Relaxed structures: GaAl6P4As3

One point defect at a time was put into GaAl6P4As3: Al vacancy (site 3 of 6); As vacancy (site 2 of 3); H interstitial. The perfect cell has 42 atoms. Its lattice was held, and the atoms relaxed.

GaAl6P4As3 (R3m), relaxed in r2SCAN+D4:
{"group": "R3m", "cell": {"a": 3.919, "c": 67.204}, "sites": [["Al", "3a", 0, 0, 0.0004], ["Al", "3a", 0, 0, 0.1424], ["Al", "3a", 0, 0, 0.2846], ["Al", "3a", 0, 0, 0.5714], ["Al", "3a", 0, 0, 0.7163], ["Al", "3a", 0, 0, 0.8556], ["As", "3a", 0, 0, 0.535], ["As", "3a", 0, 0, 0.6798], ["As", "3a", 0, 0, 0.964], ["Ga", "3a", 0, 0, 0.4293], ["P", "3a", 0, 0, 0.1073], ["P", "3a", 0, 0, 0.2494], ["P", "3a", 0, 0, 0.3941], ["P", "3a", 0, 0, 0.8204]]}

A neutral Al vacancy (site 3 of 6) in GaAl6P4As3 (R3m), 42-atom cell, spin-polarized, relaxed in r2SCAN:
41
Lattice="-5.897 -3.4046 0 5.897 -3.4046 0 1.9657 1.1349 22.4741" pbc="T T T"
As -1.966 -3.405 2.421
As 1.965 -3.405 2.424
As 0 -0.001 2.424
Al -3.931 -2.27 3.285
Al -0.001 -2.27 3.288
Al 3.931 -2.27 3.285
P -3.931 -2.27 5.659
P 0 -2.27 5.667
P 3.931 -2.27 5.659
Al 0 -4.543 6.425
Al 3.928 -4.538 6.425
Al 1.968 -1.133 6.426
As -0.001 -4.545 8.881
As 3.927 -4.538 8.881
As 1.97 -1.132 8.882
Al -1.952 -3.397 9.761
Al 1.951 -3.397 9.758
Al 0 -0.016 9.758
P -2.008 -3.429 12.107
P 2.016 -3.435 12.103
P 5.896 -3.346 12.103
Al -3.929 -2.272 12.893
Al 3.931 -2.266 12.893
P -0.001 -2.27 15.247
P -3.932 -2.27 15.253
P 3.931 -2.27 15.253
Ga -0.001 -4.535 15.983
Ga -1.962 -1.137 15.983
Ga 1.961 -1.137 15.983
P 0 -4.535 18.369
P -1.962 -1.137 18.369
P 1.961 -1.137 18.369
Al -1.966 -3.405 19.12
Al 1.966 -3.405 19.12
Al 0 0 19.12
As -1.967 -3.405 21.581
As 1.967 -3.406 21.582
As 5.897 -3.403 21.582
Al -3.931 -2.27 22.443
Al 0 -2.27 22.44
Al 3.931 -2.269 22.443

A neutral Al vacancy (site 3 of 6) in GaAl6P4As3 (R3m), 42-atom cell, spin-polarized, relaxed in PBEsol (doubtful):
41
Lattice="-5.8892 -3.4002 0 5.8892 -3.4002 0 1.9631 1.1334 22.4473" pbc="T T T"
As -1.963 -3.4 2.41
As 1.961 -3.4 2.419
As -0.001 -0.002 2.419
Al -3.926 -2.268 3.295
Al -0.002 -2.268 3.303
Al 3.925 -2.266 3.295
P -3.927 -2.268 5.674
P -0.003 -2.268 5.685
P 3.924 -2.267 5.674
Al -0.002 -4.54 6.455
Al 3.919 -4.532 6.455
Al 1.965 -1.132 6.455
As -0.003 -4.543 8.919
As 3.916 -4.532 8.919
As 1.964 -1.133 8.918
Al -1.946 -3.39 9.85
Al 1.938 -3.39 9.854
Al -0.004 -0.027 9.854
P -1.87 -3.346 12.194
P 1.866 -3.347 12.199
P -0.002 -0.111 12.199
Al -3.927 -2.268 12.827
Al 3.924 -2.267 12.827
P 0.005 -2.264 15.076
P -3.922 -2.265 15.199
P 3.929 -2.264 15.199
Ga 0.004 -4.509 15.894
Ga -1.94 -1.142 15.894
Ga 1.948 -1.142 15.897
P 0.003 -4.518 18.292
P -1.948 -1.138 18.292
P 1.955 -1.138 18.294
Al -1.963 -3.4 19.047
Al 1.97 -3.401 19.047
Al 5.892 -3.394 19.047
As -1.965 -3.401 21.522
As 1.968 -3.402 21.521
As 5.89 -3.395 21.521
Al -3.925 -2.267 22.403
Al 0.002 -2.266 22.391
Al 3.927 -2.266 22.403

A neutral Al vacancy (site 3 of 6) in GaAl6P4As3 (R3m), 42-atom cell, spin-polarized, relaxed in r2SCAN+D4:
41
Lattice="-5.8778 -3.3935 0 5.8778 -3.3935 0 1.9593 1.1312 22.4014" pbc="T T T"
As -1.959 -3.393 2.412
As 1.958 -3.393 2.415
As -0.001 -0.001 2.415
Al -3.919 -2.263 3.275
Al -0.001 -2.263 3.28
Al 3.918 -2.262 3.275
P -3.919 -2.263 5.643
P 3.918 -2.262 5.643
P 0 -2.262 5.653
Al 0 -4.529 6.408
Al 3.915 -4.523 6.408
Al 1.963 -1.129 6.409
As -0.001 -4.532 8.857
As 3.911 -4.522 8.857
As 1.966 -1.127 8.858
Al -1.942 -3.384 9.739
Al 1.942 -3.384 9.734
Al -0.001 -0.02 9.734
P -1.981 -3.406 12.08
P 1.994 -3.415 12.075
P 5.877 -3.353 12.075
Al -3.914 -2.265 12.853
Al 3.918 -2.257 12.853
P -3.919 -2.263 15.204
P -0.001 -2.263 15.17
P 3.918 -2.263 15.204
Ga -0.001 -4.516 15.924
Ga -1.953 -1.136 15.924
Ga 1.951 -1.136 15.925
P 0 -4.519 18.304
P -1.954 -1.135 18.304
P 1.953 -1.135 18.305
Al -1.961 -3.394 19.053
Al 1.96 -3.395 19.053
Al 5.877 -3.392 19.053
As -1.961 -3.394 21.507
As 1.961 -3.395 21.507
As 5.877 -3.391 21.507
Al -3.919 -2.263 22.369
Al 0 -2.262 22.364
Al 3.918 -2.262 22.369

A neutral As vacancy (site 2 of 3) in GaAl6P4As3 (R3m), 42-atom cell, spin-polarized, relaxed in r2SCAN:
41
Lattice="-5.897 -3.4046 0 5.897 -3.4046 0 1.9657 1.1349 22.4741" pbc="T T T"
Al -1.987 -3.408 0.011
Al 1.948 -3.415 0.006
Al -0.014 -0.017 0.011
As -2.02 -3.413 2.485
As 1.931 -3.425 2.478
As -0.034 -0.043 2.485
Al 3.907 -2.284 3.334
Al 1.9 -5.684 3.376
Al -0.041 -2.322 3.376
P 3.877 -2.301 5.713
P 1.869 -5.69 5.777
P -0.062 -2.346 5.777
Al 3.871 -4.567 6.479
Al 1.912 -1.174 6.479
Al -0.113 -4.605 6.653
As 3.954 -4.486 8.908
As 2.024 -1.142 8.908
Al -1.692 -3.471 9.57
Al 5.977 -3.135 9.57
Al 1.802 -3.499 9.704
P -1.885 -3.396 11.982
P 5.944 -3.339 11.982
P 1.995 -3.388 12.072
Al -3.876 -2.259 12.789
Al 0.037 -2.227 12.789
Al 3.986 -2.238 12.797
P -3.893 -2.264 15.18
P 3.957 -2.255 15.185
P 0.024 -2.239 15.18
Ga 0.03 -4.522 15.951
Ga 3.955 -4.524 15.973
Ga 1.992 -1.122 15.973
P 0.012 -4.533 18.346
P 3.939 -4.533 18.361
P 1.975 -1.132 18.361
Al -1.957 -3.402 19.125
Al 1.97 -3.402 19.135
Al 5.904 -3.398 19.125
As -1.978 -3.414 21.601
As 1.947 -3.415 21.615
As 5.883 -3.41 21.601

A neutral As vacancy (site 2 of 3) in GaAl6P4As3 (R3m), 42-atom cell, spin-polarized, relaxed in PBEsol:
41
Lattice="-5.8892 -3.4002 0 5.8892 -3.4002 0 1.9631 1.1334 22.4473" pbc="T T T"
Al -1.986 -3.401 0.017
Al 1.947 -3.41 0.012
Al -0.012 -0.019 0.017
As -2.023 -3.404 2.493
As 1.931 -3.418 2.487
As -0.033 -0.05 2.493
Al 3.908 -2.277 3.346
Al 1.891 -5.673 3.396
Al -0.042 -2.326 3.396
P 3.877 -2.295 5.724
P 1.854 -5.681 5.796
P -0.066 -2.354 5.796
Al 3.86 -4.561 6.48
Al 1.906 -1.177 6.48
Al -0.117 -4.601 6.701
As 3.946 -4.466 8.91
As 2.031 -1.15 8.91
Al -1.656 -3.471 9.54
Al 5.981 -3.099 9.54
Al 1.766 -3.514 9.68
P -1.879 -3.391 11.949
P 5.939 -3.332 11.949
P 1.99 -3.385 12.047
Al -3.869 -2.259 12.762
Al 0.036 -2.221 12.762
Al 3.983 -2.234 12.767
P -3.887 -2.263 15.152
P 3.95 -2.253 15.155
P 0.023 -2.234 15.152
Ga 0.03 -4.516 15.916
Ga 3.95 -4.517 15.944
Ga 1.989 -1.121 15.944
P 0.012 -4.526 18.308
P 3.933 -4.526 18.328
P 1.973 -1.131 18.328
Al -1.953 -3.397 19.092
Al 1.967 -3.398 19.106
Al 5.897 -3.392 19.092
As -1.974 -3.41 21.569
As 1.944 -3.411 21.588
As 5.875 -3.404 21.569

A neutral As vacancy (site 2 of 3) in GaAl6P4As3 (R3m), 42-atom cell, spin-polarized, relaxed in r2SCAN+D4:
41
Lattice="-5.8778 -3.3935 0 5.8778 -3.3935 0 1.9593 1.1312 22.4014" pbc="T T T"
Al -1.981 -3.396 0.013
Al 1.942 -3.403 0.008
Al -0.013 -0.018 0.013
As -2.016 -3.4 2.48
As 1.926 -3.413 2.473
As -0.034 -0.046 2.48
Al 3.896 -2.275 3.328
Al 1.891 -5.664 3.372
Al -0.042 -2.317 3.372
P 3.867 -2.292 5.702
P 1.856 -5.67 5.766
P -0.064 -2.344 5.766
Al 3.856 -4.553 6.457
Al 1.904 -1.171 6.457
Al -0.115 -4.591 6.662
As 3.942 -4.471 8.88
As 2.017 -1.138 8.88
Al -1.678 -3.464 9.53
Al 5.957 -3.114 9.53
Al 1.79 -3.491 9.668
P -1.876 -3.386 11.936
P 5.926 -3.325 11.936
P 1.988 -3.377 12.029
Al -3.861 -2.253 12.743
Al 0.037 -2.218 12.743
Al 3.974 -2.23 12.752
P -3.879 -2.257 15.127
P 0.024 -2.231 15.127
P 3.944 -2.248 15.132
Ga 0.03 -4.507 15.895
Ga 3.943 -4.508 15.92
Ga 1.986 -1.118 15.92
P 0.012 -4.518 18.283
P 3.926 -4.518 18.3
P 1.969 -1.128 18.3
Al -1.949 -3.391 19.061
Al 1.964 -3.391 19.072
Al 5.885 -3.386 19.061
As -1.971 -3.403 21.53
As 1.94 -3.404 21.545
As 5.863 -3.399 21.53

A neutral H interstitial in GaAl6P4As3 (R3m), 42-atom cell, spin-polarized, relaxed in r2SCAN:
43
Lattice="-5.897 -3.4046 0 5.897 -3.4046 0 1.9657 1.1349 22.4741" pbc="T T T"
As -1.944 -3.392 2.432
As 1.987 -3.392 2.432
As 0.025 0.014 2.436
Al -3.909 -2.257 3.291
Al 0.021 -2.258 3.289
Al 3.952 -2.257 3.289
P -3.92 -2.263 5.663
P 0.013 -2.261 5.663
P 3.945 -2.262 5.663
Al 0.012 -4.53 6.42
Al -1.957 -1.13 6.415
Al 1.979 -1.129 6.42
As 0 -4.535 8.876
As -1.975 -1.14 8.867
As 1.969 -1.137 8.876
Al -1.966 -3.404 9.739
Al 1.966 -3.405 9.739
Al -0.009 -0.005 9.706
P -1.972 -3.407 12.117
P 1.96 -3.409 12.117
P -0.024 -0.014 12.071
Al -3.966 -2.29 12.813
Al -0.006 -2.266 12.859
Al 3.932 -2.277 12.859
P -4.178 -2.412 15.176
P 0.063 -2.288 15.228
P 3.947 -2.207 15.228
H -2.992 -1.727 15.604
Ga -0.047 -4.501 16.04
Ga 1.975 -1.195 16.04
Ga -1.252 -0.723 16.289
P 0.027 -4.522 18.393
P 1.994 -1.12 18.393
P -1.941 -1.121 18.46
Al -1.934 -3.405 19.149
Al 1.981 -3.377 19.149
Al 0.036 0.021 19.146
As -1.928 -3.383 21.601
As 2.003 -3.383 21.601
As 0.046 0.027 21.606
Al -3.892 -2.247 22.461
Al 0.038 -2.245 22.454
Al 3.971 -2.249 22.454

A neutral H interstitial in GaAl6P4As3 (R3m), 42-atom cell, spin-polarized, relaxed in PBEsol:
43
Lattice="-5.8892 -3.4002 0 5.8892 -3.4002 0 1.9631 1.1334 22.4473" pbc="T T T"
As -1.943 -3.389 2.428
As 1.983 -3.389 2.428
As 0.023 0.013 2.432
Al -3.905 -2.255 3.292
Al 0.02 -2.256 3.289
Al 3.946 -2.255 3.289
P -3.915 -2.26 5.661
P 0.014 -2.258 5.659
P 3.941 -2.259 5.659
Al 0.012 -4.524 6.413
Al -1.953 -1.128 6.407
Al 1.978 -1.128 6.413
As 0.001 -4.528 8.867
As -1.971 -1.138 8.857
As 1.969 -1.135 8.867
Al -1.962 -3.398 9.734
Al 1.966 -3.4 9.734
Al -0.007 -0.004 9.699
P -1.965 -3.4 12.108
P 1.962 -3.402 12.108
P -0.017 -0.01 12.062
Al -3.953 -2.282 12.801
Al -0.002 -2.26 12.839
Al 3.931 -2.271 12.839
P -4.174 -2.41 15.162
P 0.065 -2.29 15.205
P 3.939 -2.199 15.205
H -2.977 -1.719 15.608
Ga -0.05 -4.495 16.02
Ga 1.971 -1.196 16.02
Ga -1.24 -0.716 16.27
P 0.022 -4.521 18.365
P -1.946 -1.124 18.434
P 1.985 -1.121 18.365
Al -1.937 -3.407 19.119
Al 1.971 -3.374 19.119
Al 0.03 0.017 19.116
As -1.928 -3.379 21.567
As 1.999 -3.38 21.567
As 0.045 0.026 21.572
Al -3.889 -2.245 22.433
Al 0.036 -2.243 22.425
Al 3.965 -2.247 22.425

A neutral H interstitial in GaAl6P4As3 (R3m), 42-atom cell, spin-polarized, relaxed in r2SCAN+D4:
43
Lattice="-5.8778 -3.3935 0 5.8778 -3.3935 0 1.9593 1.1312 22.4014" pbc="T T T"
As -1.938 -3.381 2.423
As 1.981 -3.381 2.423
As 0.024 0.014 2.427
Al 0.021 -2.25 3.279
Al 3.94 -2.25 3.279
Al -3.896 -2.25 3.281
P -3.908 -2.256 5.646
P 0.013 -2.254 5.645
P 3.932 -2.255 5.645
Al 0.011 -4.516 6.4
Al -1.951 -1.126 6.395
Al 1.972 -1.126 6.4
As -0.001 -4.521 8.848
As -1.969 -1.137 8.838
As 1.962 -1.134 8.848
Al -1.96 -3.393 9.709
Al 1.959 -3.395 9.709
Al -0.01 -0.006 9.676
P -0.023 -0.013 12.034
P -1.966 -3.396 12.08
P 1.954 -3.398 12.08
Al -3.952 -2.282 12.774
Al -0.006 -2.259 12.817
Al 3.919 -2.269 12.817
P -4.162 -2.403 15.129
P 0.064 -2.28 15.178
P 3.935 -2.198 15.178
H -2.974 -1.717 15.554
Ga -0.046 -4.485 15.989
Ga 1.971 -1.191 15.989
Ga -1.258 -0.726 16.231
P 0.028 -4.507 18.333
P 1.988 -1.116 18.333
P -1.935 -1.117 18.399
Al -1.927 -3.394 19.086
Al 1.975 -3.366 19.086
Al 0.036 0.021 19.084
As -1.922 -3.372 21.528
As 1.997 -3.372 21.528
As 0.046 0.027 21.535
Al -3.879 -2.24 22.388
Al 0.038 -2.238 22.381
Al 3.958 -2.242 22.381
